Tetragonal Sr2ErPt4Si3 from first principles

This crystal was modelled from Sr2ScPt4Ga3 (P-4m2) by replacing Sc by Er, then replacing Ga by Si.

VASP relaxed the cell in PBEsol, with PBE PAW potentials (Si, Sr_sv, Er, Pt), a 500 eV cutoff, Gaussian smearing of 0.1 eV. A copy was also relaxed with the machine-learned potential PET-OMat-S.

Computing times, on virtual CPUs of a shared Intel Xeon server
Method | k-points | One run
PBEsol (VASP) | 8×8×3 | 3.9 min on 16 CPUs
PET-OMat-S | n/a | under 1 s on 1 CPU
One run is the wall time to compute the 10-atom cell from scratch, at fixed geometry with those k-points, plus any analysis of its bands, orbitals and charges, which differs between methods.

PBEsol: Without U the 4f levels lie too near the Fermi level. The density of states is a broadened average over interpolated bands, and can be 20% or more from the value at the Fermi level itself. The spins were started parallel, and another order may lie lower.

Formation energy (eV/atom): PBEsol gives −0.945, PET-OMat-S gives −0.940
Spin moment per atom (μB): PBEsol gives 0.27
Volume per atom (Å³): PBEsol gives 19.53, PET-OMat-S gives 20.28
Bulk modulus (GPa): PET-OMat-S gives 101
Density of states at E_F (states/eV per atom): PBEsol gives 0.93

It has no band gap in PBEsol, and the states at the Fermi level are mainly Er f.

At 0 K, PET-OMat-S finds it unstable, with imaginary vibration in a supercell of 40 atoms (down to 29i cm⁻¹).

The crystal is tetragonal (P-4m2). Its primitive cell in extended XYZ format, in Å:
10
Lattice="4.2976 0 0 0 4.2976 0 0 0 10.5736" pbc="T T T"
Er 0 0 0
Si 2.149 2.149 0
Si 0 2.149 6.512
Si 2.149 0 4.062
Sr 0 2.149 2.79
Sr 2.149 0 7.783
Pt 2.149 2.149 5.287
Pt 0 0 5.287
Pt 0 2.149 8.9
Pt 2.149 0 1.673